Relaxed structures: Ge2Si3O10

One point defect at a time was put into Ge2Si3O10: Si vacancy (site 1 of 2); Ge-on-Si antisite (site 1 of 2); Ge vacancy. The perfect cell has 30 atoms. Its lattice was held, and the atoms relaxed.

Ge2Si3O10 (C2), relaxed in PBE (VASP):
{"group": "C2", "cell": {"a": 10.57, "b": 12.401, "c": 7.418, "beta": 134.57}, "sites": [["Ge", "4c", 0.2073, 0.2134, 0.2073], ["O", "2a", 0, 0.28, 0], ["O", "2a", 0, 0.7342, 0], ["O", "4c", 0.0001, 0.9197, 0.8214], ["O", "4c", 0.1788, 0.0725, 0.1789], ["O", "4c", 0.1795, 0.7504, 0.4844], ["O", "4c", 0.1795, 0.7503, 0.8747], ["Si", "2a", 0, 0.9972, 0], ["Si", "4c", 0, 0.788, 0.7987]]}

A neutral Si vacancy (site 1 of 2) in Ge2Si3O10 (C2), 30-atom cell, relaxed in PBE (VASP):
29
Lattice="-3.7091 -3.7649 -6.2007 -3.7091 -3.7649 6.2007 -7.4183 7.5299 0" pbc="T T T"
O -4.366 -4.128 -4.749
O -10.471 4.128 -4.749
O -7.418 0 -3.49
Si -5.067 -3.858 -3.239
O -5.943 -2.479 -3.198
O -8.894 2.479 -3.198
Si -9.77 3.858 -3.239
O -6 2.417 -3.025
O -5.982 -5.165 -2.925
O -8.855 5.165 -2.925
Ge -7.347 -1.572 -2.67
Ge -7.489 1.572 -2.67
O -3.709 -3.765 -2.291
O -7.236 -1.336 -0.928
O -7.601 1.336 -0.928
Si -7.418 0 0.005
O -8.733 -0.179 0.966
O -6.103 0.179 0.966
O -3.709 -3.765 2.22
Si -8.916 -0.055 2.593
Si -5.921 0.055 2.593
O -5.147 -1.334 2.936
O -9.69 1.334 2.936
O -5.127 1.348 3.175
Ge -3.766 -2.329 3.288
O -7.418 0 3.261
Ge -11.071 2.329 3.288
O -4.103 -3.132 4.88
O -10.734 3.132 4.88

A neutral Ge-on-Si antisite (site 1 of 2) in Ge2Si3O10 (C2), 30-atom cell, relaxed in PBE (VASP):
30
Lattice="-3.7091 -3.7649 -6.2007 -3.7091 -3.7649 6.2007 -7.4183 7.5299 0" pbc="T T T"
Ge -3.782 -3.694 -6.079
O -7.403 -0.026 -3.529
Si -9.621 3.865 -3.488
Si -5.213 -3.868 -3.404
O -8.832 2.436 -3.406
O -5.929 -2.437 -3.087
O -11.104 3.701 -2.808
O -5.997 -5.126 -2.729
Ge -7.384 -1.571 -2.665
Ge -7.475 1.559 -2.743
O -8.817 5.054 -2.723
O -7.682 1.369 -1.001
O -7.364 -1.304 -0.928
Si -7.495 0.06 -0.03
O -6.155 0.246 0.897
O -8.786 -0.088 0.966
O -13.525 0.505 1.128
O -1.442 -0.311 1.164
Si -5.913 0.038 2.506
Si -8.903 -0.057 2.603
O -5.082 -1.351 2.707
O -11.116 3.731 2.797
O -9.653 1.325 3.016
O -5.128 1.312 3.137
O -9.674 -1.377 3.159
O -7.384 -0.067 3.222
Ge -3.825 -2.206 3.557
Ge -11.027 2.183 3.651
O -4.252 -2.35 5.271
O -10.753 2.411 5.38

A neutral Ge vacancy in Ge2Si3O10 (C2), 30-atom cell, relaxed in PBE (VASP):
29
Lattice="-3.7091 -3.7649 -6.2007 -3.7091 -3.7649 6.2007 -7.4183 7.5299 0" pbc="T T T"
O -9.886 3.351 -5.144
Si -5.484 -3.64 -3.824
Si -9.83 3.627 -3.518
O -7.279 0.293 -3.449
O -5.957 -2.158 -3.347
O -8.993 5.033 -3.258
O -4.014 -3.903 -3.042
Ge -7.408 -1.333 -2.784
O -8.953 2.472 -2.76
Ge -7.373 1.739 -2.456
O -7.393 -1.289 -1.007
O -7.349 1.378 -0.735
O -7.563 5.494 -0.697
Si -7.423 6.986 0.004
Si -7.316 -0.051 0.071
O -1.379 -0.094 0.792
O -5.936 -0.123 0.978
O -8.591 -0.114 1.107
O -3.19 -0.856 2.371
Si -5.679 0.263 2.552
Si -8.746 0.063 2.736
O -5.218 1.829 2.75
O -9.658 1.409 3.054
O -4.36 -0.581 3.28
O -7.168 0.096 3.297
O -9.585 -1.171 3.401
O -4.005 -3.811 3.663
Ge -11.237 1.909 3.717
O -3.322 -3.319 4.897
